Relaxed structures: Cd4Zn4S3Se5

In Cd4Zn4S3Se5, one Zn atom in 12 (site 2 of 4) was replaced by Mg or Cu. All runs used one cell of 48 atoms, in which the atoms and the lattice relaxed.

Mg substituting for Zn (site 2 of 4) in Cd4Zn4S3Se5 (P3m1), 1 in 12, relaxed in r2SCAN:
{"group": "P31m", "cell": {"a": 7.095, "c": 27.097}, "sites": [["Cd", "1a", 0, 0, 0.4844], ["Cd", "1a", 0, 0, 0.7502], ["Cd", "2b", "1/3", "2/3", 0.4864], ["Cd", "2b", "1/3", "2/3", 0.7499], ["Cd", "3c", 0, 0.667, 0.8876], ["Cd", "3c", 0, 0.6672, 0.6234], ["Mg", "1a", 0, 0, 0.2485], ["S", "1a", 0, 0, 0.3907], ["S", "1a", 0, 0, 0.6569], ["S", "1a", 0, 0, 0.9208], ["S", "2b", "1/3", "2/3", 0.3927], ["S", "2b", "1/3", "2/3", 0.6565], ["S", "2b", "1/3", "2/3", 0.9205], ["Se", "1a", 0, 0, 0.1539], ["Se", "2b", "1/3", "2/3", 0.1559], ["Se", "3c", 0, 0.6542, 0.2774], ["Se", "3c", 0, 0.6659, 0.0355], ["Se", "3c", 0, 0.6664, 0.7901], ["Se", "3c", 0, 0.6685, 0.5259], ["Zn", "1a", 0, 0, 0.0069], ["Zn", "2b", "1/3", "2/3", 0.0064], ["Zn", "2b", "1/3", "2/3", 0.2468], ["Zn", "3c", 0, 0.6629, 0.368], ["Zn", "3c", 0, 0.6659, 0.1262]]}

Mg substituting for Zn (site 2 of 4) in Cd4Zn4S3Se5 (P3m1), 1 in 12, relaxed in PBEsol:
{"group": "P31m", "cell": {"a": 7.045, "c": 26.884}, "sites": [["Cd", "1a", 0, 0, 0.4845], ["Cd", "1a", 0, 0, 0.75], ["Cd", "2b", "1/3", "2/3", 0.4868], ["Cd", "2b", "1/3", "2/3", 0.7496], ["Cd", "3c", 0, 0.667, 0.8872], ["Cd", "3c", 0, 0.6673, 0.6236], ["Mg", "1a", 0, 0, 0.2489], ["S", "1a", 0, 0, 0.3909], ["S", "1a", 0, 0, 0.6568], ["S", "1a", 0, 0, 0.9202], ["S", "2b", "1/3", "2/3", 0.3932], ["S", "2b", "1/3", "2/3", 0.6564], ["S", "2b", "1/3", "2/3", 0.9198], ["Se", "1a", 0, 0, 0.1536], ["Se", "2b", "1/3", "2/3", 0.1558], ["Se", "3c", 0, 0.6526, 0.2779], ["Se", "3c", 0, 0.6658, 0.0352], ["Se", "3c", 0, 0.6664, 0.7898], ["Se", "3c", 0, 0.6688, 0.5262], ["Zn", "1a", 0, 0, 0.0066], ["Zn", "2b", "1/3", "2/3", 0.006], ["Zn", "2b", "1/3", "2/3", 0.2469], ["Zn", "3c", 0, 0.6627, 0.3688], ["Zn", "3c", 0, 0.6658, 0.1261]]}

Cu substituting for Zn (site 2 of 4) in Cd4Zn4S3Se5 (P3m1), 1 in 12, spin-polarized, relaxed in r2SCAN:
{"group": "P31m", "cell": {"a": 7.06, "c": 27.078}, "sites": [["Cd", "1a", 0, 0, 0.484], ["Cd", "1a", 0, 0, 0.7497], ["Cd", "2b", "1/3", "2/3", 0.4839], ["Cd", "2b", "1/3", "2/3", 0.7497], ["Cd", "3c", 0, 0.6665, 0.8882], ["Cd", "3c", 0, 0.6666, 0.6224], ["Cu", "1a", 0, 0, 0.2481], ["S", "1a", 0, 0, 0.3908], ["S", "1a", 0, 0, 0.6566], ["S", "1a", 0, 0, 0.9217], ["S", "2b", "1/3", "2/3", 0.3905], ["S", "2b", "1/3", "2/3", 0.6566], ["S", "2b", "1/3", "2/3", 0.9219], ["Se", "1a", 0, 0, 0.1583], ["Se", "2b", "1/3", "2/3", 0.1566], ["Se", "3c", 0, 0.6665, 0.5252], ["Se", "3c", 0, 0.6666, 0.7907], ["Se", "3c", 0, 0.667, 0.0371], ["Se", "3c", 0, 0.6711, 0.2752], ["Zn", "1a", 0, 0, 0.0078], ["Zn", "2b", "1/3", "2/3", 0.0081], ["Zn", "2b", "1/3", "2/3", 0.2476], ["Zn", "3c", 0, 0.667, 0.3657], ["Zn", "3c", 0, 0.6696, 0.1281]]}

Cu substituting for Zn (site 2 of 4) in Cd4Zn4S3Se5 (P3m1), 1 in 12, spin-polarized, relaxed in PBEsol (doubtful):
{"group": "P31m", "cell": {"a": 6.996, "c": 26.919}, "sites": [["Cd", "1a", 0, 0, 0.484], ["Cd", "1a", 0, 0, 0.7493], ["Cd", "2b", "1/3", "2/3", 0.484], ["Cd", "2b", "1/3", "2/3", 0.7493], ["Cd", "3c", 0, 0.6666, 0.6225], ["Cd", "3c", 0, 0.6667, 0.8879], ["Cu", "1a", 0, 0, 0.2476], ["S", "1a", 0, 0, 0.3912], ["S", "1a", 0, 0, 0.6565], ["S", "1a", 0, 0, 0.9212], ["S", "2b", "1/3", "2/3", 0.3911], ["S", "2b", "1/3", "2/3", 0.6566], ["S", "2b", "1/3", "2/3", 0.9212], ["Se", "1a", 0, 0, 0.1586], ["Se", "2b", "1/3", "2/3", 0.1569], ["Se", "3c", 0, 0.6666, 0.0368], ["Se", "3c", 0, 0.6667, 0.5255], ["Se", "3c", 0, 0.6667, 0.7905], ["Se", "3c", 0, 0.6741, 0.2759], ["Zn", "1a", 0, 0, 0.0076], ["Zn", "2b", "1/3", "2/3", 0.0075], ["Zn", "2b", "1/3", "2/3", 0.2479], ["Zn", "3c", 0, 0.6666, 0.3664], ["Zn", "3c", 0, 0.6704, 0.1279]]}
